MgLa2FeSe5S (P1)

MgLa2FeSe5S was modelled from MgLa2FeO6 (R-3) by replacing O by S, then replacing 83.3% of the S by Se in an ordered pattern.

Structure relaxed by PBEsol in the program VASP. Also run on that structure: the hybrid HSE06 (VASP). Relaxed separately: the machine-learned potential MACE-MPA-0.

Computing times, on virtual CPUs of a shared AMD EPYC server
Method | k-points | One run
PBEsol (VASP) | 6×6×6 | not given
HSE06 (VASP) | 3×3×3 | not given
MACE-MPA-0 | n/a | under 1 s on 1 CPU
PBEsol+DMFT (w2dynamics) | 6×6×6 | 21 min on 8 CPUs
One run is the wall time to compute the 10-atom cell from scratch, at fixed geometry with those k-points, plus any analysis of its bands, orbitals and charges, which differs between methods. DMFT's k-points and times are for primitive cells, which can have fewer atoms, and one run covers its bands and all the iterations of its loop.

The formation energy's elemental references include the S8 molecule. The density of states is a broadened average over interpolated bands, and can be 20% or more from the value at the Fermi level itself. The spins were started parallel, and another order may lie lower.

The crystal is triclinic, P1 (No. 1), with a = 6.216 Å, b = 6.507 Å, c = 6.707 Å, α = 67.3°, β = 66.5°, γ = 68.1°. Its sites are Se (0.358, 0.725, 0.176), (0.630, 0.272, 0.832), (0.741, 0.171, 0.355), (0.265, 0.819, 0.662), (0.834, 0.659, 0.267); S (0.165, 0.352, 0.695); Mg (0.004, 0.024, 0.988); Fe (0.492, 0.496, 0.507); La (0.761, 0.734, 0.736), (0.250, 0.248, 0.282).

Property | Method and value
Formation energy (eV/atom) | PBEsol gives −1.244, MACE-MPA-0 gives −1.243
Spin moment per atom (μB) | PBEsol gives 0.15, HSE06 gives 0.08
Volume per atom (Å³) | PBEsol gives 22.17, MACE-MPA-0 gives 24.01
Bulk modulus (GPa) | MACE-MPA-0 gives 39
Density of states within 0.4 eV of E_F (states/eV per atom) | PBEsol gives 0.50

It has no band gap in PBEsol, and the states at the Fermi level are mainly Fe d. Dynamical mean-field theory (PBEsol+DMFT in w2dynamics; U = 6.6 eV and J = 0.82 eV on Fe d; a static U of 3 eV on S p and 3 eV on Se p; no 4f states) describes the paramagnet at 600 K. Such results depend on U and J, and some true Mott insulators stay metals. The paramagnet is a metal whose quasiparticles are damped, so its mass enhancement is rough. It has a mass enhancement of 2.8 and unscreened d moments of up to 1.4 μB.

At 0 K, MACE-MPA-0 finds no imaginary vibration in a supercell of 80 atoms.